Relaxed structures: CsO2

Biaxial strain was applied to CsO2 in the (001) plane. Positive strain is tensile. The atoms and the rest of the lattice relaxed, so that the only stress is the imposed one.

CsO2 (I4/mmm), relaxed in AM05 (VASP):
{"group": "I4/mmm", "cell": {"a": 4.408, "c": 7.245}, "sites": [["Cs", "2a", 0, 0, 0], ["O", "4e", 0, 0, 0.4078]]}

CsO2 (I4/mmm), relaxed in SCAN (VASP):
{"group": "I4/mmm", "cell": {"a": 4.351, "c": 7.218}, "sites": [["Cs", "2a", 0, 0, 0], ["O", "4e", 0, 0, 0.4068]]}

CsO2 (I4/mmm), -2% biaxial strain in the (001) plane, relaxed in r2SCAN (our DFT code) (doubtful):
{"group": "I4/mmm", "cell": {"a": 4.282, "c": 7.264}, "sites": [["Cs", "2a", 0, 0, 0], ["O", "4e", 0, 0, 0.4086]]}

CsO2 (I4/mmm), -2% biaxial strain in the (001) plane, relaxed in PBEsol (our DFT code):
{"group": "I4/mmm", "cell": {"a": 4.237, "c": 7.16}, "sites": [["Cs", "2a", 0, 0, 0], ["O", "4e", 0, 0, 0.4074]]}

CsO2 (I4/mmm), -2% biaxial strain in the (001) plane, relaxed in AM05 (VASP):
{"group": "I4/mmm", "cell": {"a": 4.32, "c": 7.277}, "sites": [["Cs", "2a", 0, 0, 0], ["O", "4e", 0, 0, 0.4082]]}

CsO2 (I4/mmm), -2% biaxial strain in the (001) plane, relaxed in SCAN (VASP):
{"group": "I4/mmm", "cell": {"a": 4.265, "c": 7.241}, "sites": [["Cs", "2a", 0, 0, 0], ["O", "4e", 0, 0, 0.4071]]}

CsO2 (I4/mmm), -2% biaxial strain in the (001) plane, relaxed in LDA (CP2K):
{"group": "I4/mmm", "cell": {"a": 4.131, "c": 7.077}, "sites": [["Cs", "2a", 0, 0, 0], ["O", "4e", 0, 0, 0.406]]}

CsO2 (I4/mmm), -1% biaxial strain in the (001) plane, relaxed in r2SCAN (our DFT code) (doubtful):
{"group": "I4/mmm", "cell": {"a": 4.325, "c": 7.252}, "sites": [["Cs", "2a", 0, 0, 0], ["O", "4e", 0, 0, 0.4084]]}

CsO2 (I4/mmm), -1% biaxial strain in the (001) plane, relaxed in PBEsol (our DFT code):
{"group": "I4/mmm", "cell": {"a": 4.28, "c": 7.147}, "sites": [["Cs", "2a", 0, 0, 0], ["O", "4e", 0, 0, 0.4072]]}

CsO2 (I4/mmm), -1% biaxial strain in the (001) plane, relaxed in AM05 (VASP):
{"group": "I4/mmm", "cell": {"a": 4.364, "c": 7.261}, "sites": [["Cs", "2a", 0, 0, 0], ["O", "4e", 0, 0, 0.408]]}

CsO2 (I4/mmm), -1% biaxial strain in the (001) plane, relaxed in SCAN (VASP):
{"group": "I4/mmm", "cell": {"a": 4.308, "c": 7.23}, "sites": [["Cs", "2a", 0, 0, 0], ["O", "4e", 0, 0, 0.4069]]}

CsO2 (I4/mmm), -1% biaxial strain in the (001) plane, relaxed in LDA (CP2K):
{"group": "I4/mmm", "cell": {"a": 4.173, "c": 7.065}, "sites": [["Cs", "2a", 0, 0, 0], ["O", "4e", 0, 0, 0.4058]]}

CsO2 (I4/mmm), +1% biaxial strain in the (001) plane, relaxed in r2SCAN (our DFT code) (doubtful):
{"group": "I4/mmm", "cell": {"a": 4.413, "c": 7.23}, "sites": [["Cs", "2a", 0, 0, 0], ["O", "4e", 0, 0, 0.4082]]}

CsO2 (I4/mmm), +1% biaxial strain in the (001) plane, relaxed in PBEsol (our DFT code):
{"group": "I4/mmm", "cell": {"a": 4.367, "c": 7.123}, "sites": [["Cs", "2a", 0, 0, 0], ["O", "4e", 0, 0, 0.4069]]}

CsO2 (I4/mmm), +1% biaxial strain in the (001) plane, relaxed in AM05 (VASP):
{"group": "I4/mmm", "cell": {"a": 4.452, "c": 7.231}, "sites": [["Cs", "2a", 0, 0, 0], ["O", "4e", 0, 0, 0.4076]]}

CsO2 (I4/mmm), +1% biaxial strain in the (001) plane, relaxed in SCAN (VASP):
{"group": "I4/mmm", "cell": {"a": 4.395, "c": 7.208}, "sites": [["Cs", "2a", 0, 0, 0], ["O", "4e", 0, 0, 0.4067]]}

CsO2 (I4/mmm), +1% biaxial strain in the (001) plane, relaxed in LDA (CP2K):
{"group": "I4/mmm", "cell": {"a": 4.257, "c": 7.041}, "sites": [["Cs", "2a", 0, 0, 0], ["O", "4e", 0, 0, 0.4055]]}

CsO2 (I4/mmm), +2% biaxial strain in the (001) plane, relaxed in r2SCAN (our DFT code) (doubtful):
{"group": "I4/mmm", "cell": {"a": 4.457, "c": 7.22}, "sites": [["Cs", "2a", 0, 0, 0], ["O", "4e", 0, 0, 0.408]]}

CsO2 (I4/mmm), +2% biaxial strain in the (001) plane, relaxed in PBEsol (our DFT code):
{"group": "I4/mmm", "cell": {"a": 4.41, "c": 7.112}, "sites": [["Cs", "2a", 0, 0, 0], ["O", "4e", 0, 0, 0.4067]]}

CsO2 (I4/mmm), +2% biaxial strain in the (001) plane, relaxed in AM05 (VASP):
{"group": "I4/mmm", "cell": {"a": 4.496, "c": 7.218}, "sites": [["Cs", "2a", 0, 0, 0], ["O", "4e", 0, 0, 0.4074]]}

CsO2 (I4/mmm), +2% biaxial strain in the (001) plane, relaxed in SCAN (VASP):
{"group": "I4/mmm", "cell": {"a": 4.439, "c": 7.197}, "sites": [["Cs", "2a", 0, 0, 0], ["O", "4e", 0, 0, 0.4065]]}

CsO2 (I4/mmm), +2% biaxial strain in the (001) plane, relaxed in LDA (CP2K):
{"group": "I4/mmm", "cell": {"a": 4.299, "c": 7.031}, "sites": [["Cs", "2a", 0, 0, 0], ["O", "4e", 0, 0, 0.4053]]}

CsO2 (I4/mmm), +2% biaxial strain in the (001) plane, other dimensions held, relaxed in r2SCAN (our DFT code) (doubtful):
{"group": "I4/mmm", "cell": {"a": 4.457, "c": 7.241}, "sites": [["Cs", "2a", 0, 0, 0], ["O", "4e", 0, 0, 0.4083]]}

CsO2 (I4/mmm), +2% biaxial strain in the (001) plane, other dimensions held, relaxed in PBEsol (our DFT code):
{"group": "I4/mmm", "cell": {"a": 4.41, "c": 7.134}, "sites": [["Cs", "2a", 0, 0, 0], ["O", "4e", 0, 0, 0.407]]}

CsO2 (I4/mmm), +2% biaxial strain in the (001) plane, other dimensions held, relaxed in AM05 (VASP):
{"group": "I4/mmm", "cell": {"a": 4.496, "c": 7.245}, "sites": [["Cs", "2a", 0, 0, 0], ["O", "4e", 0, 0, 0.4078]]}

CsO2 (I4/mmm), +2% biaxial strain in the (001) plane, other dimensions held, relaxed in SCAN (VASP):
{"group": "I4/mmm", "cell": {"a": 4.439, "c": 7.219}, "sites": [["Cs", "2a", 0, 0, 0], ["O", "4e", 0, 0, 0.4068]]}

CsO2 (I4/mmm), +2% biaxial strain in the (001) plane, other dimensions held, relaxed in LDA (CP2K):
{"group": "I4/mmm", "cell": {"a": 4.299, "c": 7.053}, "sites": [["Cs", "2a", 0, 0, 0], ["O", "4e", 0, 0, 0.4056]]}
